Relaxed structures: In5Al3P7Sb

In In5Al3P7Sb, one P atom in 14 (site 7 of 7) was replaced by N or As. All runs used one cell of 32 atoms, in which the atoms and the lattice relaxed.

N substituting for P (site 7 of 7) in In5Al3P7Sb (Pm), 1 in 14, relaxed in r2SCAN (VASP):
32
Lattice="7.0772 -4.0796 0.0169 -7.0772 -4.0796 -0.0169 2.327 4.0796 -13.2525" pbc="T T T"
In -1.202 -2.04 -13.2
In 2.428 -3.896 -13.104
In 5.648 -2.04 -13.071
In 2.428 -0.183 -13.104
P -0.021 0.017 -12.419
P 7.056 -0.017 -12.402
P 3.495 2.04 -12.299
N 3.491 -2.04 -12.231
Al 3.496 -2.04 -10.293
In -0.041 -4.059 -9.934
In -0.041 -0.02 -9.934
Al 3.504 2.04 -9.925
P -2.513 0.041 -9.324
P 4.564 -0.041 -9.307
P 1.289 -2.04 -9.177
P 1.22 2.04 -9.118
In -2.251 -4.092 -6.757
Al 1.018 -2.04 -6.815
Al 8.072 -2.04 -6.77
In -2.251 0.012 -6.757
Sb 2.256 -4.082 -5.881
Sb 2.256 0.002 -5.881
P -1.093 -2.04 -5.737
P 5.977 -2.04 -5.729
Al -1.136 -6.119 -3.317
In -4.717 -4.08 -3.181
In 2.36 -4.079 -3.164
Al -1.151 -2.04 -3.222
P 3.692 -2.04 -2.466
P -0.092 -4.115 -2.442
P -3.436 -2.04 -2.393
P -0.092 0.036 -2.442

N substituting for P (site 7 of 7) in In5Al3P7Sb (Pm), 1 in 14, relaxed in PBEsol (VASP):
32
Lattice="7.0502 -4.0682 0.0111 -7.0502 -4.0682 -0.0111 2.3289 4.0682 -13.2138" pbc="T T T"
In -1.186 -2.034 -13.154
In 2.433 -3.883 -13.065
In 2.433 -0.185 -13.065
In 5.633 -2.034 -13.037
P -0.009 0.02 -12.385
P 7.041 -0.02 -12.374
P 3.492 2.034 -12.267
N 3.49 -2.034 -12.213
Al 3.498 -2.034 -10.274
In -0.03 -4.045 -9.906
Al -3.546 -2.034 -9.904
In -0.03 -0.023 -9.906
P -2.491 0.045 -9.291
P 4.56 -0.045 -9.279
P 1.301 -2.034 -9.158
P 1.222 2.034 -9.101
Al 1.012 -2.034 -6.8
Al 8.039 -2.034 -6.761
In -2.237 -4.081 -6.735
In -2.237 0.013 -6.735
Sb 2.252 -4.07 -5.862
Sb 2.252 0.002 -5.862
P -1.094 -2.034 -5.715
P 5.949 -2.034 -5.712
Al -1.129 -6.102 -3.302
In -4.699 -4.07 -3.163
In 2.351 -4.067 -3.151
Al -1.145 -2.034 -3.208
P 3.675 -2.034 -2.455
P -0.088 -4.103 -2.428
P -3.426 -2.034 -2.379
P -0.088 0.034 -2.428

As substituting for P (site 7 of 7) in In5Al3P7Sb (Pm), 1 in 14, relaxed in r2SCAN (VASP):
32
Lattice="7.1502 -4.1288 0.0163 -7.1502 -4.1288 -0.0163 2.3526 4.1288 -13.4508" pbc="T T T"
In -1.224 -2.064 -13.426
In -1.18 2.064 -13.449
P -0.031 -0.003 -12.598
P 7.119 0.003 -12.581
As 3.535 -2.064 -12.468
P 3.535 2.064 -12.472
In -0.026 0.003 -10.088
In 7.124 -0.003 -10.071
Al 3.526 2.064 -10.055
Al 3.528 -2.064 -9.988
P -2.499 -0.006 -9.355
P 4.652 0.006 -9.339
P 1.223 -2.064 -9.219
P 1.235 2.064 -9.23
Al 1.017 -2.064 -6.859
In -2.26 -4.126 -6.795
Al 8.172 -2.064 -6.848
In -2.26 -0.003 -6.795
Sb 2.281 -4.128 -5.967
Sb 2.281 -0.001 -5.967
P -1.103 -2.064 -5.827
P 6.048 -2.064 -5.809
Al -1.162 -6.193 -3.378
Al -1.159 -2.064 -3.394
In -4.769 -4.129 -3.243
In 2.381 -4.128 -3.227
P -0.118 -4.123 -2.576
P -0.118 -0.006 -2.576
P -3.425 -2.064 -2.545
P 3.717 -2.064 -2.511
In -0.023 -4.094 -0.003
In -0.023 -0.035 -0.003

As substituting for P (site 7 of 7) in In5Al3P7Sb (Pm), 1 in 14, relaxed in PBEsol (VASP):
32
Lattice="7.1242 -4.1179 0.0109 -7.1242 -4.1179 -0.0109 2.3542 4.1179 -13.4081" pbc="T T T"
In -1.212 -2.059 -13.382
In -1.166 2.059 -13.406
P -0.023 -0.003 -12.56
P 7.102 0.003 -12.549
As 3.533 -2.059 -12.431
P 3.532 2.059 -12.437
In -0.015 0.004 -10.058
Al 3.527 -2.059 -9.95
In 7.109 -0.004 -10.047
Al 3.526 2.059 -10.023
P -2.474 -0.007 -9.32
P 4.65 0.007 -9.309
P 1.223 -2.059 -9.197
P 1.237 2.059 -9.208
In -2.243 -4.115 -6.771
Al 1.013 -2.059 -6.84
Al 8.142 -2.059 -6.834
In -2.243 -0.003 -6.771
Sb 2.28 -4.117 -5.948
Sb 2.28 -0.001 -5.948
P -1.102 -2.059 -5.803
P 6.023 -2.059 -5.791
Al -1.156 -6.177 -3.361
Al -1.153 -2.059 -3.378
In -4.752 -4.118 -3.227
In 2.372 -4.117 -3.216
P -0.113 -4.112 -2.563
P -0.113 -0.006 -2.563
P -3.417 -2.059 -2.533
P 3.699 -2.059 -2.504
In -0.022 -4.082 -0.003
In -0.022 -0.036 -0.003
